Relaxed structures: MoGeSi

Films of MoGeSi with (001) faces were cut to different thicknesses. Each has the bulk's composition, and bare surfaces. Indices refer to the conventional cell of the ordered crystal (Cmcm). On the tetragonal axes of the simpler crystal in which Si and Ge aren't told apart, (001) is of the type {110}. The in-plane lattice was held at the bulk's, and all atoms relaxed.

The (001) surface of MoGeSi (Cmcm), 4.6 Å film, relaxed in PBE (GPAW):
6
Lattice="4.6563 0 0 -2.3122 4.0232 0 0 0 15.3169" pbc="T T F"
Ge 1.722 3.666 6.312
Si -0.555 2.357 6.565
Mo 1.715 0.986 6.657
Mo 0.629 3.037 8.66
Si 2.899 1.666 8.752
Ge 0.622 0.357 9.005

The (001) surface of MoGeSi (Cmcm), 7.0 Å film, relaxed in PBE (GPAW):
9
Lattice="4.6563 0 0 -2.3122 4.0232 0 0 0 17.6338" pbc="T T F"
Ge 1.723 3.666 6.293
Mo 1.776 1.021 6.65
Si -0.547 2.361 6.631
Ge 0.581 0.334 8.817
Si 2.889 1.66 8.817
Mo 0.627 3.036 8.817
Mo 1.776 1.021 10.984
Si -0.547 2.361 11.003
Ge 1.723 3.666 11.341

The (001) surface of MoGeSi (Cmcm), 9.3 Å film, relaxed in PBE (GPAW):
12
Lattice="4.6563 0 0 -2.3122 4.0232 0 0 0 19.9507" pbc="T T F"
Ge 1.699 3.653 6.303
Mo 1.77 1.017 6.62
Si -0.546 2.362 6.616
Ge 0.572 0.329 8.764
Si 2.883 1.657 8.826
Mo 0.58 3.009 8.846
Mo 1.765 1.014 11.105
Si -0.539 2.366 11.125
Ge 1.772 3.694 11.187
Si 2.891 1.661 13.335
Mo 0.574 3.006 13.331
Ge 0.645 0.37 13.647

The (001) surface of MoGeSi (Cmcm), 11.6 Å film, relaxed in PBE (GPAW):
15
Lattice="4.6563 0 0 -2.3122 4.0232 0 0 0 22.2676" pbc="T T F"
Ge 1.71 3.659 6.313
Mo 1.777 1.021 6.622
Si -0.537 2.367 6.615
Ge 0.588 0.338 8.768
Si 2.89 1.661 8.821
Mo 0.584 3.012 8.851
Mo 1.785 1.026 11.134
Si -0.544 2.363 11.134
Ge 1.767 3.692 11.134
Si 2.89 1.661 13.447
Mo 0.584 3.012 13.416
Ge 0.588 0.338 13.499
Mo 1.777 1.021 15.645
Si -0.537 2.367 15.652
Ge 1.71 3.659 15.955
